Ta2NiRh3 (C2)

This crystal was derived from TaPd2 (Immm) by replacing Pd by Rh, then replacing 25% of the Rh by Ni in an ordered pattern.

The geometry is from PBEsol (our DFT code, 420 eV cutoff) under symmetry constraints. Values from the machine-learned potential MACE-MPA-0, r2SCAN (VASP) and optPBE-vdW (VASP) follow a separate relaxation.

Computing times, on virtual CPUs of a shared AMD EPYC server
Method | k-points | One run
PBEsol (our DFT code) | 10×9×10 | 2 min on 1 CPU
optPBE-vdW (VASP) | 10×9×10 | not given
r2SCAN (VASP) | 10×9×10 | not given
RPA@r2SCAN (VASP) | n/a | not given
MACE-MPA-0 | n/a | under 1 s on 1 CPU
One run is the wall time to compute the 6-atom cell from scratch, at fixed geometry with those k-points, plus any analysis of its bands, orbitals and charges, which differs between methods. The RPA's time for a cell covers about twenty starts of its program, on the primitive cell and several k-meshes, which count as one run.

A machine-learned potential finds that this structure, once disturbed, distorts and gains at least 40 meV per atom. The properties listed below are for a state with no moment on Ni. optPBE-vdW is a nonlocal van der Waals functional whose exchange was fitted to molecular dimers. The density of states is a broadened average over interpolated bands, and can be 20% or more from the value at the Fermi level itself.

The crystal is monoclinic (C2). Its primitive cell in POSCAR format:
Ta2NiRh3
1.0
2.8355 3.6463 0
2.8317 -3.6436 0
-1.4178 -1.8232 -4.1705
Ni Rh Ta
1 3 2
Direct
0.1682 0.5 0.3364
0.6622 0 0.3244
0.3295 0 0.6589
0.8382 0.5 0.6764
0.001 0 0.0019
0.501 0.5 0.002

Formation energy (eV/atom): PBEsol gives −0.393, MACE-MPA-0 gives −0.420, r2SCAN gives −0.412, optPBE-vdW gives −0.404
Volume per atom (Å³): PBEsol gives 14.36, MACE-MPA-0 gives 14.94, r2SCAN gives 14.69, optPBE-vdW gives 15.05
Density of states within 0.4 eV of E_F (states/eV per atom): PBEsol gives 1.01, r2SCAN gives 0.94, optPBE-vdW gives 1.06

It has no band gap in PBEsol. Local-orbital vdW-DF2 in the program SIESTA has no result, as it relaxes the crystal to another structure. The hybrid HISS in our DFT code has no result, as it relaxes the crystal to another structure.

At 0 K, MACE-MPA-0 finds it unstable, with imaginary vibration at the zone centre (down to 25i cm⁻¹). The RPA's numerical error is about 5 meV per atom in a crystal with a clear gap and 15 in one without, or at times three times that, so it doesn't resolve smaller differences. Its formation energies count from magnetic elements whose own energies can be 0.1 to 0.2 eV per atom off. In RPA@r2SCAN (VASP), at the PBEsol geometry and so with some strain energy, this crystal's formation energy from the elements is −0.403 eV/atom.